Computed properties of Bi3Sb2Se (Immm)

Bi3Sb2Se was modelled from Sc3Sb2Se (Immm) by replacing Sc by Bi.

The geometry is from r2SCAN (our DFT code, 500 eV cutoff) under symmetry constraints. Values from the hybrid HSE06 (our DFT code), PBEsol (our DFT code) and r2SCAN+SOC (our DFT code) follow a separate relaxation.

Computing times, on virtual CPUs of a shared AMD EPYC server
Method | k-points | One run
r2SCAN (our DFT code) | 9×9×9 | 1.9 min on 1 CPU
r2SCAN (VASP) | 9×9×9 | not given
PBEsol (our DFT code) | 9×9×9 | 64 s on 1 CPU
r2SCAN+SOC (our DFT code) | 9×9×9 | 54 s on 4 CPUs
HSE06 (our DFT code) | 7×7×7 | 41 s on 8 CPUs
HSE12s+SOC (our DFT code) | 7×7×7 | 4.7 min on 16 CPUs
One run is the wall time to compute the 6-atom cell from scratch, at fixed geometry with those k-points, plus any analysis of its bands, orbitals and charges, which differs between methods.

HSE06 tends to make a metal's bands too wide and its moments too large, so a GGA is often nearer to measurement. The density of states is a broadened average over interpolated bands, and can be 20% or more from the value at the Fermi level itself.

data_Bi3Sb2Se
_symmetry_space_group_name_H-M 'Immm'
_symmetry_Int_Tables_number 71
_cell_length_a 4.505
_cell_length_b 6.295
_cell_length_c 13.081
_cell_angle_alpha 90
_cell_angle_beta 90
_cell_angle_gamma 90
loop_
_atom_site_label
_atom_site_fract_x
_atom_site_fract_y
_atom_site_fract_z
Bi1 0 0 0
Bi2 0 0 0.3345
Se1 0 0.5 0
Sb1 0.5 0 0.1702

Formation energy (eV/atom): r2SCAN gives −0.024, HSE06 gives −0.006, PBEsol gives −0.051, r2SCAN+SOC gives −0.013
Volume per atom (Å³): r2SCAN gives 30.91, HSE06 gives 30.38, PBEsol gives 29.97, r2SCAN+SOC gives 31.42
Bulk modulus (GPa): r2SCAN gives 57, HSE06 gives 59
Density of states at E_F (states/eV per atom): r2SCAN gives 0.57, HSE06 gives 0.44, PBEsol gives 0.54, r2SCAN+SOC gives 0.46
Shear modulus (GPa): r2SCAN gives 15
Debye temperature from elasticity (K): r2SCAN gives 143
Highest phonon at Γ (cm⁻¹): HSE06 gives 123, PBEsol gives 121

It has no band gap in r2SCAN, and the states at the Fermi level are mainly Bi p. It has none in HSE06 or HSE12s+SOC either.

At 0 K, PBEsol finds it unstable, with imaginary vibration at the zone centre (down to 34i cm⁻¹).